Relaxed structures: Ru2As3P

In Ru2As3P, one P atom in 4 was replaced by Pb or Bi. All runs used one cell of 24 atoms, in which the atoms and the lattice relaxed.

Ru2As3P (Pm), relaxed in PBE0+SOC:
{"group": "Pm", "cell": {"a": 5.333, "b": 2.94, "c": 6.105, "beta": 90.85}, "sites": [["As", "1a", 0.1569, 0, 0.6283], ["As", "1a", 0.8161, 0, 0.3609], ["As", "1b", 0.6481, 0.5, 0.8682], ["P", "1b", 0.3141, 0.5, 0.1271], ["Ru", "1a", 0.9986, 0, 0.9998], ["Ru", "1b", 0.4815, 0.5, 0.4857]]}

Pb substituting for P in Ru2As3P (Pm), 1 in 4, relaxed in r2SCAN:
24
Lattice="5.4485 6.0029 0.0332 5.4485 -6.0029 0.0332 -5.3843 0 -6.2172" pbc="T T T"
Ru -5.213 -0.124 -6.167
Ru 0.028 0.017 -6.182
Ru 0.028 2.985 -6.182
Ru 0.235 -2.877 -6.134
As 1.967 -4.502 -5.465
As 2.003 -1.446 -5.352
As 2.003 4.447 -5.352
As 1.729 1.501 -5.173
As 4.592 -3.008 -3.859
As -0.857 0.007 -3.892
As 4.657 -0.028 -3.851
As 4.657 3.03 -3.851
Ru 2.735 -4.502 -3.176
Ru 2.864 -1.5 -2.993
Ru 2.868 1.501 -2.98
Ru 2.864 4.502 -2.993
As 1.012 -3 -2.242
As 1.059 -0.022 -2.211
As 6.46 -0.002 -2.208
As 1.059 3.023 -2.211
Pb 3.676 -4.502 -0.75
P 3.79 -1.522 -0.758
P 3.772 1.501 -0.786
P 3.79 4.524 -0.758

Pb substituting for P in Ru2As3P (Pm), 1 in 4, relaxed in PBEsol:
24
Lattice="5.4389 5.9279 0.0308 5.4389 -5.9279 0.0308 -5.3723 0 -6.1798" pbc="T T T"
Ru 0.23 -2.847 -6.099
Ru -5.209 -0.117 -6.13
Ru 0.036 0.014 -6.146
Ru 0.036 2.95 -6.146
As 1.974 -4.446 -5.435
As 2.006 -1.429 -5.315
As 2.006 4.393 -5.315
As 1.723 1.482 -5.117
As -0.853 0.008 -3.881
As 4.586 -2.972 -3.85
As 4.65 -0.025 -3.843
As 4.65 2.989 -3.843
Ru 2.729 -4.446 -3.165
Ru 2.861 -1.481 -2.973
Ru 2.868 1.482 -2.958
Ru 2.861 4.445 -2.973
As 1.012 -2.961 -2.218
As 1.054 -0.018 -2.188
As 6.451 -0.003 -2.187
As 1.054 2.982 -2.188
P 3.785 -1.497 -0.772
P 3.774 1.482 -0.8
P 3.785 4.461 -0.772
Pb 3.649 -4.446 -0.745

Bi substituting for P in Ru2As3P (Pm), 1 in 4, relaxed in r2SCAN:
24
Lattice="5.4294 6.0021 0.0388 5.4294 -6.0021 0.0388 -5.3719 0 -6.2418" pbc="T T T"
Ru 0.2 -2.905 -6.159
Ru -5.229 -0.096 -6.198
As 1.959 -4.502 -5.445
As 1.985 -1.458 -5.368
As 1.985 4.459 -5.368
As 1.756 1.501 -5.174
As 4.591 -2.998 -3.872
As -0.838 -0.003 -3.911
As 4.631 -0.014 -3.858
As 4.631 3.015 -3.858
Ru 2.757 -4.502 -3.171
Ru 2.853 -1.497 -3.004
Ru 2.843 1.501 -2.961
Ru 2.853 4.498 -3.004
As 1.005 -3 -2.257
As 1.045 -0.021 -2.215
As 6.435 -0.001 -2.219
As 1.045 3.022 -2.215
Bi 3.639 -4.502 -0.761
P 3.768 -1.497 -0.765
P 3.753 1.501 -0.781
P 3.768 4.498 -0.765
Ru 5.407 0.01 0.039
Ru 5.407 2.991 0.039

Bi substituting for P in Ru2As3P (Pm), 1 in 4, relaxed in PBEsol:
24
Lattice="5.4198 5.9294 0.0369 5.4198 -5.9294 0.0369 -5.3604 0 -6.2019" pbc="T T T"
Ru -5.224 -0.093 -6.159
Ru 0.196 -2.871 -6.122
As 1.962 -4.447 -5.412
As 1.989 -1.441 -5.328
As 1.989 4.405 -5.328
As 1.745 1.482 -5.117
As 4.586 -2.963 -3.86
As -0.834 -0.002 -3.896
As 4.625 -0.011 -3.849
As 4.625 2.976 -3.849
Ru 2.749 -4.447 -3.158
Ru 2.85 -1.477 -2.983
Ru 2.85 4.442 -2.983
Ru 2.844 1.482 -2.94
As 1.005 -2.962 -2.233
As 1.04 -0.018 -2.191
As 6.424 -0.003 -2.196
As 1.04 2.983 -2.191
Bi 3.615 -4.447 -0.752
P 3.764 -1.472 -0.778
P 3.753 1.482 -0.792
P 3.764 4.437 -0.778
Ru 5.402 0.009 0.037
Ru 5.402 2.956 0.037

Bi substituting for P in Ru2As3P (Pm), 1 in 4, relaxed in HSE06:
24
Lattice="5.3994 5.9342 0.0384 5.3994 -5.9342 0.0384 -5.3419 0 -6.2168" pbc="T T T"
Ru -5.203 -0.088 -6.174
Ru 0.041 0.01 -6.177
Ru 0.041 2.958 -6.177
Ru 0.197 -2.879 -6.135
As 1.955 -4.451 -5.426
As 1.977 -1.446 -5.348
As 1.977 4.413 -5.348
As 1.749 1.484 -5.15
As 4.572 -2.964 -3.855
As -0.827 -0.003 -3.894
As 4.606 -0.012 -3.844
As 4.606 2.979 -3.844
Ru 2.744 -4.451 -3.157
Ru 2.835 -1.479 -2.996
Ru 2.827 1.484 -2.952
Ru 2.835 4.446 -2.996
As 0.998 -2.965 -2.247
As 1.034 -0.02 -2.209
As 6.397 -0.002 -2.209
As 1.034 2.987 -2.209
Bi 3.611 -4.451 -0.759
P 3.744 -1.474 -0.759
P 3.731 1.484 -0.775
P 3.744 4.441 -0.759

Bi substituting for P in Ru2As3P (Pm), 1 in 4, relaxed in PBE0+SOC:
24
Lattice="5.3973 5.9383 0.0376 5.3973 -5.9383 0.0376 -5.3389 0 -6.2168" pbc="T T T"
Ru -5.201 -0.091 -6.175
Ru 0.043 0.011 -6.177
Ru 0.043 2.958 -6.177
Ru 0.196 -2.878 -6.137
As 1.954 -4.454 -5.427
As 1.977 -1.449 -5.35
As 1.977 4.418 -5.35
As 1.748 1.485 -5.151
As 4.572 -2.966 -3.856
As -0.826 -0.003 -3.893
As 4.605 -0.013 -3.845
As 4.605 2.982 -3.845
Ru 2.744 -4.454 -3.156
Ru 2.834 -1.48 -2.997
Ru 2.826 1.485 -2.954
Ru 2.834 4.449 -2.997
As 0.998 -2.967 -2.248
As 1.034 -0.021 -2.211
As 6.395 -0.002 -2.211
As 1.034 2.99 -2.211
Bi 3.609 -4.454 -0.756
P 3.742 -1.473 -0.759
P 3.728 1.485 -0.774
P 3.742 4.442 -0.759
